Relaxed structures: Ge3P4

One point defect at a time was put into Ge3P4: P vacancy; Ge-on-P antisite; Cu interstitial. The perfect cell has 28 atoms. Its lattice was held, and the atoms relaxed.

A neutral P vacancy in Ge3P4 (P-43m), 28-atom cell, relaxed in r2SCAN (our DFT code):
{"group": "R3m", "cell": {"a": 14.779, "c": 9.051}, "sites": [["Ge", "9b", 0.0837, 0.1674, 0.6696], ["Ge", "9b", 0.1525, 0.0763, 0.3269], ["Ge", "18c", 0.0018, 0.2518, 0.0025], ["P", "9b", 0.0744, 0.1489, 0.929], ["P", "9b", 0.1673, 0.3345, 0.5597], ["P", "9b", 0.1806, 0.0903, 0.5839], ["P", "18c", 0.019, 0.2582, 0.2604]]}

A neutral P vacancy in Ge3P4 (P-43m), 28-atom cell, relaxed in PBEsol (our DFT code):
{"group": "R3m", "cell": {"a": 14.613, "c": 8.949}, "sites": [["Ge", "9b", 0.0837, 0.1673, 0.6685], ["Ge", "9b", 0.149, 0.0745, 0.3271], ["Ge", "18c", 0.0029, 0.2529, 0.0022], ["P", "9b", 0.0726, 0.1453, 0.9299], ["P", "9b", 0.1675, 0.335, 0.5538], ["P", "9b", 0.1856, 0.0928, 0.5856], ["P", "18c", 0.0253, 0.2604, 0.2628]]}

A neutral P vacancy in Ge3P4 (P-43m), 28-atom cell, relaxed in LDA (CP2K):
{"group": "R3m", "cell": {"a": 14.473, "c": 8.863}, "sites": [["Ge", "9b", 0.0837, 0.1674, 0.6686], ["Ge", "9b", 0.1497, 0.0749, 0.3277], ["Ge", "18c", 0.0027, 0.2526, 0.002], ["P", "9b", 0.0725, 0.145, 0.93], ["P", "9b", 0.1675, 0.3349, 0.5532], ["P", "9b", 0.1858, 0.0929, 0.5862], ["P", "18c", 0.0253, 0.2606, 0.2626]]}

A neutral Ge-on-P antisite in Ge3P4 (P-43m), 28-atom cell, relaxed in r2SCAN (our DFT code):
{"group": "R3m", "cell": {"a": 14.779, "c": 9.051}, "sites": [["Ge", "3a", 0, 0, 0.1953], ["Ge", "9b", 0.083, 0.1659, 0.6672], ["Ge", "9b", 0.1688, 0.0844, 0.3286], ["Ge", "18c", 0.0841, 0.4159, 0.6691], ["P", "9b", 0.0742, 0.1484, 0.9306], ["P", "9b", 0.1669, 0.3338, 0.5568], ["P", "9b", 0.1846, 0.0923, 0.592], ["P", "18c", 0.0163, 0.2603, 0.2607]]}

A neutral Ge-on-P antisite in Ge3P4 (P-43m), 28-atom cell, relaxed in PBEsol (our DFT code):
{"group": "R3m", "cell": {"a": 14.613, "c": 8.949}, "sites": [["Ge", "3a", 0, 0, 0.181], ["Ge", "9b", 0.0834, 0.1668, 0.6671], ["Ge", "9b", 0.1659, 0.0829, 0.3311], ["Ge", "18c", 0.0843, 0.4159, 0.6698], ["P", "9b", 0.0724, 0.1447, 0.9313], ["P", "9b", 0.167, 0.3341, 0.5488], ["P", "9b", 0.1892, 0.0946, 0.5947], ["P", "18c", 0.0209, 0.2621, 0.2635]]}

A neutral Ge-on-P antisite in Ge3P4 (P-43m), 28-atom cell, relaxed in LDA (CP2K):
{"group": "R3m", "cell": {"a": 14.473, "c": 8.863}, "sites": [["Ge", "3a", 0, 0, 0.1873], ["Ge", "9b", 0.0834, 0.1668, 0.6671], ["Ge", "9b", 0.1667, 0.0833, 0.3312], ["Ge", "18c", 0.0842, 0.416, 0.6692], ["P", "9b", 0.0722, 0.1445, 0.9311], ["P", "9b", 0.167, 0.334, 0.5486], ["P", "9b", 0.1894, 0.0947, 0.5951], ["P", "18c", 0.0211, 0.2622, 0.2631]]}

A neutral Cu interstitial in Ge3P4 (P-43m), 28-atom cell, relaxed in r2SCAN (our DFT code):
{"group": "I-43m", "cell": {"a": 10.451}, "sites": [["Cu", "2a", 0, 0, 0], ["Ge", "24g", 0.0031, 0.2538, 0.2538], ["P", "8c", 0.1222, 0.1222, 0.8778], ["P", "24g", 0.1085, 0.1085, 0.3903]]}

A neutral Cu interstitial in Ge3P4 (P-43m), 28-atom cell, relaxed in PBEsol (our DFT code):
{"group": "I-43m", "cell": {"a": 10.333}, "sites": [["Cu", "2a", 0, 0, 0], ["Ge", "24g", 0.0037, 0.2551, 0.2551], ["P", "8c", 0.1229, 0.1229, 0.8771], ["P", "24g", 0.104, 0.104, 0.3942]]}

A neutral Cu interstitial in Ge3P4 (P-43m), 28-atom cell, relaxed in LDA (CP2K):
{"group": "I-43m", "cell": {"a": 10.234}, "sites": [["Cu", "2a", 0, 0, 0], ["Ge", "24g", 0.0035, 0.2551, 0.2551], ["P", "8c", 0.1233, 0.1233, 0.8767], ["P", "24g", 0.104, 0.104, 0.3943]]}
